Relaxed structures: Ta3Cu5

Biaxial strain was applied to Ta3Cu5 in the (001) plane. Positive strain is tensile. The atoms and the rest of the lattice relaxed, so that the only stress is the imposed one.

Ta3Cu5 (P4/mmm), +0.8% biaxial strain in the (001) plane, relaxed in r2SCAN (VASP):
{"group": "P4/mmm", "cell": {"a": 2.789, "c": 14.465}, "sites": [["Cu", "1b", 0, 0, 0.5], ["Cu", "2g", 0, 0, 0.2359], ["Cu", "2h", 0.5, 0.5, 0.1314], ["Ta", "1a", 0, 0, 0], ["Ta", "2h", 0.5, 0.5, 0.368]]}

Ta3Cu5 (P4/mmm), +0.8% biaxial strain in the (001) plane, relaxed in PBEsol (VASP):
{"group": "P4/mmm", "cell": {"a": 2.771, "c": 14.426}, "sites": [["Cu", "1b", 0, 0, 0.5], ["Cu", "2g", 0, 0, 0.2368], ["Cu", "2h", 0.5, 0.5, 0.1311], ["Ta", "1a", 0, 0, 0], ["Ta", "2h", 0.5, 0.5, 0.3684]]}

Ta3Cu5 (P4/mmm), +1.6% biaxial strain in the (001) plane, relaxed in r2SCAN (VASP):
{"group": "P4/mmm", "cell": {"a": 2.812, "c": 14.277}, "sites": [["Cu", "1b", 0, 0, 0.5], ["Cu", "2g", 0, 0, 0.2355], ["Cu", "2h", 0.5, 0.5, 0.1316], ["Ta", "1a", 0, 0, 0], ["Ta", "2h", 0.5, 0.5, 0.3677]]}

Ta3Cu5 (P4/mmm), +1.6% biaxial strain in the (001) plane, relaxed in PBEsol (VASP):
{"group": "P4/mmm", "cell": {"a": 2.793, "c": 14.249}, "sites": [["Cu", "1b", 0, 0, 0.5], ["Cu", "2g", 0, 0, 0.2363], ["Cu", "2h", 0.5, 0.5, 0.1314], ["Ta", "1a", 0, 0, 0], ["Ta", "2h", 0.5, 0.5, 0.3681]]}

Ta3Cu5 (P4/mmm), +2.4% biaxial strain in the (001) plane, relaxed in r2SCAN (VASP):
{"group": "P4/mmm", "cell": {"a": 2.834, "c": 14.049}, "sites": [["Cu", "1b", 0, 0, 0.5], ["Cu", "2g", 0, 0, 0.235], ["Cu", "2h", 0.5, 0.5, 0.1318], ["Ta", "1a", 0, 0, 0], ["Ta", "2h", 0.5, 0.5, 0.3671]]}

Ta3Cu5 (P4/mmm), +2.4% biaxial strain in the (001) plane, relaxed in PBEsol (VASP):
{"group": "P4/mmm", "cell": {"a": 2.815, "c": 14.047}, "sites": [["Cu", "1b", 0, 0, 0.5], ["Cu", "2g", 0, 0, 0.2357], ["Cu", "2h", 0.5, 0.5, 0.1316], ["Ta", "1a", 0, 0, 0], ["Ta", "2h", 0.5, 0.5, 0.3677]]}

Ta3Cu5 (P4/mmm), +2.4% biaxial strain in the (001) plane, other dimensions held, relaxed in r2SCAN (VASP):
{"group": "P4/mmm", "cell": {"a": 2.834, "c": 14.634}, "sites": [["Cu", "1b", 0, 0, 0.5], ["Cu", "2g", 0, 0, 0.237], ["Cu", "2h", 0.5, 0.5, 0.1311], ["Ta", "1a", 0, 0, 0], ["Ta", "2h", 0.5, 0.5, 0.3684]]}

Ta3Cu5 (P4/mmm), +2.4% biaxial strain in the (001) plane, other dimensions held, relaxed in PBEsol (VASP):
{"group": "P4/mmm", "cell": {"a": 2.815, "c": 14.586}, "sites": [["Cu", "1b", 0, 0, 0.5], ["Cu", "2g", 0, 0, 0.2374], ["Cu", "2h", 0.5, 0.5, 0.1307], ["Ta", "1a", 0, 0, 0], ["Ta", "2h", 0.5, 0.5, 0.3687]]}
